Relaxed structures: SiGe

In SiGe, one Ge atom in 16 (next to 4 Si) was replaced by S, Sn or Bi. All runs used one cell of 32 atoms, in which the atoms and the lattice relaxed.

SiGe (Imm2), relaxed in LAK (VASP):
{"group": "Imm2", "cell": {"a": 7.945, "b": 7.95, "c": 11.217}, "sites": [["Ge", "2a", 0, 0, 0.2535], ["Ge", "2b", 0, 0.5, 0.75], ["Ge", "4d", 0, 0.2536, 0.1268], ["Ge", "8e", 0.2465, 0.2499, 0.4983], ["Si", "2a", 0, 0, 0.7496], ["Si", "2b", 0, 0.5, 0.2536], ["Si", "4c", 0.2498, 0.5, 0.3715], ["Si", "4c", 0.2499, 0, 0.3752], ["Si", "4d", 0, 0.2464, 0.6266]]}

S substituting for Ge (next to 4 Si) in SiGe (Imm2), 1 in 16, relaxed in r2SCAN (VASP):
32
Lattice="-7.8555 0 0 0 -7.8575 0 0 0 11.0176" pbc="T T T"
Si -3.928 -5.778 1.397
Ge 0 -5.848 1.382
Si -3.928 -2.08 1.397
Ge 0 -2.009 1.382
Ge 0 0 2.723
Si -3.928 -3.929 2.816
Si 0 -3.929 2.794
S -3.928 0 2.779
Si -5.908 -3.929 4.114
Si -1.948 -3.929 4.114
Si -5.951 0 4.113
Si -1.905 0 4.113
Ge -5.913 -5.902 5.482
Ge -1.943 -5.902 5.482
Ge -5.913 -1.956 5.482
Ge -1.943 -1.956 5.482
Ge -3.928 -5.927 6.899
Si 0 -5.936 6.896
Ge -3.928 -1.931 6.899
Si 0 -1.922 6.896
Ge -3.928 -3.929 8.284
Ge 0 -3.929 8.254
Si -3.928 0 8.302
Si 0 0 8.277
Si -5.877 -3.929 9.64
Si -1.979 -3.929 9.64
Si -5.882 0 9.619
Si -1.973 0 9.619
Ge -5.86 -5.893 11.01
Ge -1.996 -5.893 11.01
Ge -5.86 -1.965 11.01
Ge -1.996 -1.965 11.01

S substituting for Ge (next to 4 Si) in SiGe (Imm2), 1 in 16, relaxed in PBEsol (GPAW):
32
Lattice="-7.8698 0 0 0 -7.8743 0 0 0 11.0175" pbc="T T T"
Ge 0 -5.857 1.377
Si -3.935 -5.806 1.414
Si -3.935 -2.068 1.414
Ge 0 -2.018 1.377
Ge 0 0 2.713
Si -3.935 -3.937 2.818
Si 0 -3.937 2.797
S -3.935 0 2.769
Si -5.918 -3.937 4.112
Si -1.952 -3.937 4.112
Si -5.955 0 4.106
Si -1.915 0 4.106
Ge -5.922 -5.914 5.481
Ge -1.948 -5.914 5.481
Ge -5.922 -1.96 5.481
Ge -1.948 -1.96 5.481
Si 0 -5.953 6.896
Ge -3.935 -5.941 6.9
Ge -3.935 -1.934 6.9
Si 0 -1.922 6.896
Ge -3.935 -3.937 8.279
Ge 0 -3.937 8.259
Si -3.935 0 8.306
Si 0 0 8.276
Si -5.882 -3.937 9.643
Si -1.988 -3.937 9.643
Si -5.895 0 9.615
Si -1.975 0 9.615
Ge -5.867 -5.908 11.012
Ge -2.002 -5.908 11.012
Ge -5.867 -1.966 11.012
Ge -2.002 -1.966 11.012

Sn substituting for Ge (next to 4 Si) in SiGe (Imm2), 1 in 16, relaxed in r2SCAN (VASP):
32
Lattice="-7.8936 0 0 0 -7.8959 0 0 0 11.1287" pbc="T T T"
Si -3.947 -5.811 1.328
Si -3.947 -2.085 1.328
Ge 0 -5.897 1.409
Ge 0 -1.999 1.409
Si -3.947 -3.948 2.77
Si 0 -3.948 2.813
Sn -3.947 0 2.78
Ge 0 0 2.821
Si -5.923 -3.948 4.14
Si -1.971 -3.948 4.14
Si -6.007 0 4.254
Si -1.886 0 4.254
Ge -5.961 -5.905 5.573
Ge -1.933 -5.905 5.573
Ge -5.961 -1.991 5.573
Ge -1.933 -1.991 5.573
Ge -3.947 -5.945 6.972
Si 0 -5.927 6.994
Ge -3.947 -1.95 6.972
Si 0 -1.969 6.994
Ge 0 -3.948 8.346
Si 0 0 8.347
Ge -3.947 -3.948 8.379
Si -3.947 0 8.377
Si -5.937 -3.948 9.716
Si -1.956 -3.948 9.716
Si -5.919 0 9.707
Si -1.975 0 9.707
Ge -5.912 -5.905 11.089
Ge -1.982 -5.905 11.089
Ge -5.912 -1.991 11.089
Ge -1.982 -1.991 11.089

Sn substituting for Ge (next to 4 Si) in SiGe (Imm2), 1 in 16, relaxed in PBEsol (GPAW):
32
Lattice="-7.9067 0 0 0 -7.9113 0 0 0 11.135" pbc="T T T"
Si -3.953 -5.823 1.332
Si -3.953 -2.088 1.332
Ge 0 -5.909 1.411
Ge 0 -2.002 1.411
Si -3.953 -3.956 2.773
Si 0 -3.956 2.816
Sn -3.953 0 2.78
Ge 0 0 2.822
Si -5.932 -3.956 4.14
Si -1.975 -3.956 4.14
Si -6.012 0 4.254
Si -1.894 0 4.254
Ge -5.969 -5.916 5.575
Ge -1.937 -5.916 5.575
Ge -5.969 -1.995 5.575
Ge -1.937 -1.995 5.575
Ge -3.953 -5.956 6.977
Si 0 -5.942 6.998
Ge -3.953 -1.955 6.977
Si 0 -1.97 6.998
Ge 0 -3.956 8.35
Ge -3.953 -3.956 8.386
Si -3.953 0 8.383
Si 0 0 8.351
Si -5.947 -3.956 9.723
Si -1.959 -3.956 9.723
Si -5.929 0 9.709
Si -1.977 0 9.709
Ge -5.923 -5.919 11.096
Ge -1.984 -5.919 11.096
Ge -5.923 -1.992 11.096
Ge -1.984 -1.992 11.096

Sn substituting for Ge (next to 4 Si) in SiGe (Imm2), 1 in 16, relaxed in LAK (VASP):
32
Lattice="-7.9897 0 0 0 -7.9952 0 0 0 11.2787" pbc="T T T"
Ge 0 -5.966 1.432
Si -3.995 -5.879 1.353
Si -3.995 -2.116 1.353
Ge 0 -2.029 1.432
Si -3.995 -3.998 2.801
Sn -3.995 0 2.819
Si 0 -3.998 2.86
Ge 0 0 2.866
Si -5.996 -3.998 4.187
Si -1.993 -3.998 4.187
Si -6.081 0 4.31
Si -1.909 0 4.31
Ge -6.038 -5.982 5.645
Ge -1.951 -5.982 5.645
Ge -6.038 -2.013 5.645
Ge -1.951 -2.013 5.645
Ge -3.995 -6.026 7.069
Si 0 -6.009 7.093
Ge -3.995 -1.97 7.069
Si 0 -1.986 7.093
Ge -3.995 -3.998 8.495
Ge 0 -3.998 8.46
Si -3.995 0 8.498
Si 0 0 8.458
Si -6.007 -3.998 9.847
Si -1.983 -3.998 9.847
Si -5.99 0 9.828
Si -2 0 9.828
Ge -5.978 -5.978 11.236
Ge -2.011 -5.978 11.236
Ge -5.978 -2.017 11.236
Ge -2.011 -2.017 11.236

Bi substituting for Ge (next to 4 Si) in SiGe (Imm2), 1 in 16, relaxed in r2SCAN (VASP):
32
Lattice="-7.9072 0 0 0 -7.9032 0 0 0 11.1533" pbc="T T T"
Si -3.954 -5.735 1.268
Si -3.954 -2.168 1.268
Ge 0 -5.889 1.415
Ge 0 -2.015 1.415
Si -3.954 -3.952 2.801
Si 0 -3.952 2.828
Bi -3.954 0 2.788
Ge 0 0 2.799
Si -5.943 -3.952 4.146
Si -1.965 -3.952 4.146
Si -6.099 0 4.324
Si -1.808 0 4.324
Ge -5.97 -5.893 5.6
Ge -1.937 -5.893 5.6
Ge -5.97 -2.01 5.6
Ge -1.937 -2.01 5.6
Ge -3.954 -5.954 6.999
Si 0 -5.935 7.016
Si 0 -1.968 7.016
Ge -3.954 -1.949 6.999
Ge -3.954 -3.952 8.402
Ge 0 -3.952 8.364
Si -3.954 0 8.402
Si 0 0 8.362
Si -5.944 -3.952 9.729
Si -1.963 -3.952 9.729
Si -5.928 0 9.716
Si -1.98 0 9.716
Ge -5.938 -5.913 11.097
Ge -1.969 -5.913 11.097
Ge -5.938 -1.99 11.097
Ge -1.969 -1.99 11.097

Bi substituting for Ge (next to 4 Si) in SiGe (Imm2), 1 in 16, relaxed in PBEsol (GPAW):
32
Lattice="-7.9237 0 0 0 -7.9224 0 0 0 11.1496" pbc="T T T"
Si -3.962 -5.75 1.273
Si -3.962 -2.173 1.273
Ge 0 -5.9 1.414
Ge 0 -2.022 1.414
Si -3.962 -3.961 2.805
Si 0 -3.961 2.83
Bi -3.962 0 2.79
Ge 0 0 2.788
Si -5.955 -3.961 4.141
Si -1.968 -3.961 4.141
Si -6.113 0 4.321
Si -1.811 0 4.321
Ge -5.982 -5.905 5.598
Ge -1.942 -5.905 5.598
Ge -5.982 -2.017 5.598
Ge -1.942 -2.017 5.598
Ge -3.962 -5.969 6.997
Si 0 -5.953 7.015
Ge -3.962 -1.953 6.997
Si 0 -1.97 7.015
Ge -3.962 -3.961 8.396
Ge 0 -3.961 8.363
Si -3.962 0 8.401
Si 0 0 8.358
Si -5.953 -3.961 9.728
Si -1.97 -3.961 9.728
Si -5.941 0 9.708
Si -1.983 0 9.708
Ge -5.951 -5.93 11.094
Ge -1.972 -5.93 11.094
Ge -5.951 -1.993 11.094
Ge -1.972 -1.993 11.094

Bi substituting for Ge (next to 4 Si) in SiGe (Imm2), 1 in 16, relaxed in LAK (VASP):
32
Lattice="-8.0087 0 0 0 -8.0528 0 0 0 11.2675" pbc="T T T"
Si -4.004 -5.759 1.287
Si -4.004 -2.294 1.287
Ge 0 -5.994 1.439
Ge 0 -2.059 1.439
Bi -4.004 0 2.731
Ge 0 0 2.844
Si -4.004 -4.026 2.85
Si 0 -4.026 2.875
Si -6.022 -4.026 4.202
Si -1.987 -4.026 4.202
Si -6.145 0 4.346
Si -1.863 0 4.346
Ge -6.051 -6.024 5.651
Ge -1.958 -6.024 5.651
Ge -6.051 -2.028 5.651
Ge -1.958 -2.028 5.651
Ge -4.004 -6.075 7.078
Si 0 -6.065 7.089
Ge -4.004 -1.978 7.078
Si 0 -1.988 7.089
Ge 0 -4.026 8.423
Ge -4.004 -4.026 8.486
Si -4.004 0 8.506
Si 0 0 8.464
Si -6.029 -4.026 9.817
Si -1.979 -4.026 9.817
Si -5.998 0 9.835
Si -2.011 0 9.835
Ge -6.005 -6.001 11.212
Ge -2.004 -6.001 11.212
Ge -6.005 -2.052 11.212
Ge -2.004 -2.052 11.212
